Relaxed structures: Na2FeO4

Biaxial strain was applied to Na2FeO4 in the (001) plane. Positive strain is tensile. Indices refer to the conventional cell of the ordered crystal (Cmcm). The atoms and the rest of the lattice relaxed, so that the only stress is the imposed one.

Na2FeO4 (Cmcm), -0.8% biaxial strain in the (001) plane, spin-polarized, relaxed in PBE:
{"group": "Cmcm", "cell": {"a": 5.856, "b": 9.273, "c": 7.252}, "sites": [["Fe", "4c", 0, 0.1464, 0.75], ["Na", "4b", 0, 0.5, 0], ["Na", "4c", 0, 0.1838, 0.25], ["O", "8f", 0, 0.2492, 0.5653], ["O", "8g", 0.2309, 0.0416, 0.75]]}

Na2FeO4 (Cmcm), -1.6% biaxial strain in the (001) plane, spin-polarized, relaxed in PBE:
{"group": "Cmcm", "cell": {"a": 5.809, "b": 9.198, "c": 7.295}, "sites": [["Fe", "4c", 0, 0.1457, 0.25], ["Na", "4b", 0, 0.5, 0], ["Na", "4c", 0, 0.1866, 0.75], ["O", "8f", 0, 0.2488, 0.0661], ["O", "8g", 0.2328, 0.0402, 0.25]]}

Na2FeO4 (Cmcm), -2.4% biaxial strain in the (001) plane, spin-polarized, relaxed in PBE:
{"group": "Cmcm", "cell": {"a": 5.761, "b": 9.123, "c": 7.339}, "sites": [["Fe", "4c", 0, 0.145, 0.25], ["Na", "4b", 0, 0.5, 0], ["Na", "4c", 0, 0.1893, 0.75], ["O", "8f", 0, 0.2483, 0.0668], ["O", "8g", 0.2347, 0.0388, 0.25]]}

Na2FeO4 (Cmcm), -2.4% biaxial strain in the (001) plane, other dimensions held, spin-polarized, relaxed in PBE:
{"group": "Cmcm", "cell": {"a": 5.761, "b": 9.123, "c": 7.211}, "sites": [["Fe", "4c", 0, 0.1451, 0.25], ["Na", "4b", 0, 0.5, 0], ["Na", "4c", 0, 0.1876, 0.75], ["O", "8f", 0, 0.2491, 0.0644], ["O", "8g", 0.2343, 0.0388, 0.25]]}
